Relaxed structures: Na3Ag2Cl5

One point defect at a time was put into Na3Ag2Cl5: Na vacancy (site 1 of 2); Ag vacancy; Na interstitial. The perfect cell has 30 atoms. Its lattice was held, and the atoms relaxed.

A neutral Na vacancy (site 1 of 2) in Na3Ag2Cl5 (Immm), 30-atom cell, relaxed in PBEsol:
29
Lattice="3.933 5.5242 0 7.8661 -5.5242 0 -1.9665 -2.7621 -9.7136" pbc="T T T"
Cl 5.861 -5.517 -9.661
Cl 5.938 -0.007 -9.661
Na 5.9 -2.762 -9.639
Ag 7.815 -5.48 -7.774
Cl 0 -2.762 -7.792
Cl 7.909 -2.827 -7.818
Cl 3.89 -2.697 -7.818
Ag 3.984 -0.044 -7.774
Ag 3.933 -5.524 -7.731
Cl 1.967 0 -5.97
Cl 5.886 -5.578 -5.94
Cl 5.913 0.054 -5.94
Na 2.036 -2.766 -5.835
Na 9.763 -2.758 -5.835
Na 7.866 0 -3.958
Na 7.819 -5.49 -3.942
Na 3.98 -0.035 -3.942
Cl 3.933 2.762 -3.872
Cl 3.829 -2.769 -3.628
Cl 7.97 -2.755 -3.628
Cl 1.967 0 -1.959
Ag 5.9 -2.762 -1.95
Cl 5.907 -0.039 -1.939
Cl 9.825 0.039 -1.939
Ag 5.863 2.748 -1.904
Ag 2.003 2.776 -1.904
Cl 3.933 2.762 -0.103
Na 7.867 -5.502 -0.007
Na 3.932 -0.022 -0.007

A neutral Ag vacancy in Na3Ag2Cl5 (Immm), 30-atom cell, spin-polarized, relaxed in PBEsol:
29
Lattice="3.933 5.5242 0 7.8661 -5.5242 0 -1.9665 -2.7621 -9.7136" pbc="T T T"
Cl 5.992 -5.542 -9.576
Cl 5.807 0.018 -9.576
Ag 3.933 -5.524 -7.852
Ag 7.879 -5.503 -7.787
Cl 0 -2.762 -7.785
Cl 3.951 -2.818 -7.772
Cl 7.848 -2.706 -7.772
Ag 3.92 -0.021 -7.787
Cl 1.967 0 -5.986
Cl 5.877 -5.503 -5.895
Cl 5.922 -0.021 -5.895
Na 1.966 -2.787 -5.838
Na 9.833 -2.737 -5.838
Na 5.9 -2.762 -5.743
Na 7.809 -5.515 -3.886
Cl 7.957 -2.807 -3.884
Cl 3.842 -2.717 -3.884
Na 3.99 -0.009 -3.886
Cl 3.933 2.762 -3.859
Na 7.866 0 -3.827
Cl 9.835 -0.281 -1.928
Cl 1.967 0 -1.941
Cl 5.897 0.281 -1.928
Ag 1.902 2.672 -1.937
Ag 5.965 2.852 -1.937
Na 3.978 -0.016 -0.004
Na 7.866 0 -0.047
Na 11.754 0.016 -0.004
Cl 3.933 2.762 -0.022

A neutral Na interstitial in Na3Ag2Cl5 (Immm), 30-atom cell, relaxed in PBEsol:
31
Lattice="3.933 5.5242 0 7.8661 -5.5242 0 -1.9665 -2.7621 -9.7136" pbc="T T T"
Na 2.224 -2.627 -9.601
Cl 2.123 0.122 -9.642
Cl 2.361 -5.409 -9.243
Cl 8.174 -2.679 -7.927
Cl 4.244 -2.61 -7.865
Cl 0.22 -2.665 -7.838
Ag 0.202 0.116 -7.796
Ag 4.171 0.094 -7.732
Ag 4.342 -5.375 -7.631
Na 2.187 -2.682 -5.997
Na 6.303 -2.608 -6.045
Cl 2.193 0.091 -5.96
Na 2.19 2.857 -6.01
Cl 6.211 -5.425 -5.877
Cl 6.198 0.125 -5.806
Cl 4.28 -2.68 -4.371
Na 4.162 0.094 -4.112
Cl 4.099 2.873 -4.066
Cl 8.201 -2.669 -4.015
Na 0.325 0.082 -3.946
Na 8.114 0.156 -3.917
Ag 6.501 -2.903 -2.017
Ag 3.884 -2.096 -1.953
Cl 6.083 -0.267 -1.999
Cl 2.314 0.148 -2.015
Cl 10.109 0.07 -2.027
Ag 5.461 2.237 -1.983
Na 2.211 2.87 -2.001
Na 0.315 0.097 -0.082
Na 8.11 0.171 -0.086
Cl 8.176 -2.654 -0.022
